Relaxed structures: MgTiO3

The outermost plane of Ti on both faces of a (0001) film of MgTiO3 was replaced by Si, Ge or Sn. The film has 20 atoms in its cell. They relaxed, at the in-plane lattice that an earlier step gave it.

A (0001) film of MgTiO3, about 9 Å thick, relaxed in PBE:
20
Lattice="5.0962 0 0 -2.5481 4.4135 0 0 0 21.7061" pbc="T T F"
Ti 2.548 1.471 6.871
O 1.649 0.027 7.3
O 4.248 1.414 7.3
O 1.747 2.972 7.3
Mg 0 2.942 8.286
Mg 0 0 8.628
O 0.873 1.623 9.72
O -1.579 2.846 9.72
O 0.706 4.358 9.72
Ti 2.548 1.471 10.536
Ti 0 2.942 11.171
O 1.842 0.055 11.986
O 4.127 1.567 11.986
O 1.675 2.791 11.986
Mg 0 0 13.078
Mg 2.548 1.471 13.42
O 0.801 1.442 14.406
O -1.7 2.999 14.406
O 0.899 4.386 14.406
Ti 0 2.942 14.835

A (0001) film of MgTiO3, about 9 Å thick, with Si for the outermost Ti, relaxed in PBE:
20
Lattice="5.0962 0 0 -2.5481 4.4135 0 0 0 20.9645" pbc="T T F"
O 1.694 0.136 6.983
O 4.131 1.399 6.983
Si 2.548 1.471 6.993
O 1.819 2.878 6.983
Mg 0 2.942 7.814
Mg 0 0 8.231
O 0.885 1.626 9.348
O -1.583 2.834 9.348
O 0.698 4.367 9.348
Ti 2.548 1.471 10.235
Ti 0 2.942 10.73
O 1.851 0.046 11.617
O 4.131 1.58 11.617
O 1.663 2.788 11.617
Mg 0 0 12.734
Mg 2.548 1.471 13.15
O 0.729 1.535 13.981
Si 0 2.942 13.972
O -1.583 3.014 13.981
O 0.854 4.277 13.981

A (0001) film of MgTiO3, about 9 Å thick, with Ge for the outermost Ti, relaxed in PBE:
20
Lattice="5.0962 0 0 -2.5481 4.4135 0 0 0 20.9645" pbc="T T F"
O 1.63 0.032 6.933
O 4.253 1.395 6.933
Ge 2.548 1.471 6.906
O 1.761 2.986 6.933
Mg 0 2.942 7.843
Mg 0 0 8.232
O 0.888 1.627 9.345
O -1.583 2.831 9.345
O 0.695 4.369 9.345
Ti 2.548 1.471 10.221
Ti 0 2.942 10.743
O 1.853 0.044 11.62
O 4.131 1.583 11.62
O 1.66 2.786 11.62
Mg 0 0 12.732
Mg 2.548 1.471 13.121
O 0.787 1.428 14.031
O -1.705 3.018 14.031
O 0.918 4.381 14.031
Ge 0 2.942 14.059

A (0001) film of MgTiO3, about 9 Å thick, with Sn for the outermost Ti, relaxed in PBE:
20
Lattice="5.0962 0 0 -2.5481 4.4135 0 0 0 20.9645" pbc="T T F"
Sn 2.548 1.471 6.703
O -0.656 1.409 6.869
O 1.656 3.141 6.869
O -1 4.277 6.869
Mg 0 2.942 7.888
Mg 0 0 8.208
O 0.897 1.627 9.338
O -1.588 2.824 9.338
O 0.691 4.377 9.338
Ti 2.548 1.471 10.204
Ti 0 2.942 10.761
O 1.857 0.037 11.627
O 4.136 1.59 11.627
O 1.652 2.787 11.627
Mg 0 0 12.756
Mg 2.548 1.471 13.076
O 3.548 0.137 14.095
O 0.892 1.273 14.095
O 3.204 3.004 14.095
Sn 0 2.942 14.261
